Mn2FeZn (P4/mmm)

This crystal was built from Mn2FeGa (P4/mmm) by replacing Ga by Zn.

How was it computed?
PBEsol: plane-wave DFT, gave the structure
HSE06: hybrid DFT, relaxed for itself
MACE-MPA-0: machine-learned potential, relaxed for itself
r2SCAN: meta-GGA DFT, relaxed for itself

Computing times, on virtual CPUs of a shared AMD EPYC server
Method | k-points | One run
PBEsol | 10×10×12 | 47 s on 1 CPU
r2SCAN | 10×10×12 | 49 s on 1 CPU
HSE06 | 8×8×10 | 33 s on 8 CPUs
HISS | 8×8×10 | 33 s on 8 CPUs
MACE-MPA-0 | n/a | under 1 s on 1 CPU
PBEsol+DMFT (w2dynamics) | 20×16×16 | not given
One run is the wall time to compute the 4-atom cell from scratch, at fixed geometry with those k-points, plus any analysis of its bands, orbitals and charges, which differs between methods. DMFT's k-points and times are for primitive cells, which can have fewer atoms, and one run covers its bands and all the iterations of its loop.

The formation energy's elemental references include antiferromagnetic fcc Mn. HSE06 tends to make a metal's bands too wide and its moments too large, so a GGA is often nearer to measurement. The density of states is a broadened average over interpolated bands, and can be 20% or more from the value at the Fermi level itself. Bulk Mn2FeZn was computed with parallel spins. At its relaxed geometry under PBEsol, the lower of two antiparallel starts ends within 15 meV per magnetic atom, so the true order is left open. A review of the runs doubts the density of states, spin moment per atom, bulk modulus and shear modulus from r2SCAN, HSE06 and HISS, as this method may have relaxed the cell to another structure than the given one.

What does the calculation predict?
Property | PBEsol | HSE06 | MACE-MPA-0 | r2SCAN
Formation energy (eV/atom) | 0.148 | n/a | 0.099 | n/a
Spin moment per atom (μB) | 1.52 | 2.70 | n/a | 2.48
Volume per atom (Å³) | 11.58 | n/a | 12.65 | n/a
Bulk modulus (GPa) | 187 | n/a | 121 | n/a
Density of states at E_F (states/eV per atom) | 0.79 | 0.26 | n/a | 0.41
Shear modulus (GPa) | 74 | n/a | 51 | n/a

It has no band gap in PBEsol, and the states at the Fermi level are mainly Mn d and Fe d. It has none in HSE06 or HISS either. Dynamical mean-field theory (PBEsol+DMFT in w2dynamics; U = 6.6 eV and J = 0.82 eV on Fe d; U = 6 eV and J = 0.76 eV on Mn d) describes the paramagnet at 600 K. Such results depend on U and J. The paramagnet is a bad metal, in which d electrons of Mn scatter too strongly to form quasiparticles, so it has no mass enhancement. It has unscreened d moments of up to 2.5 μB.

What is known of its stability?
At 0 K, PBEsol finds no imaginary vibration at the zone centre. In PBEsol it is unstable against its elements.

Where are the atoms?
data_Mn2FeZn
_symmetry_space_group_name_H-M 'P4/mmm'
_symmetry_Int_Tables_number 123
_cell_length_a 3.929
_cell_length_b 3.929
_cell_length_c 3.002
_cell_angle_alpha 90
_cell_angle_beta 90
_cell_angle_gamma 90
loop_
_atom_site_label
_atom_site_fract_x
_atom_site_fract_y
_atom_site_fract_z
Mn1 0 0.5 0.5
Fe1 0 0 0
Zn1 0.5 0.5 0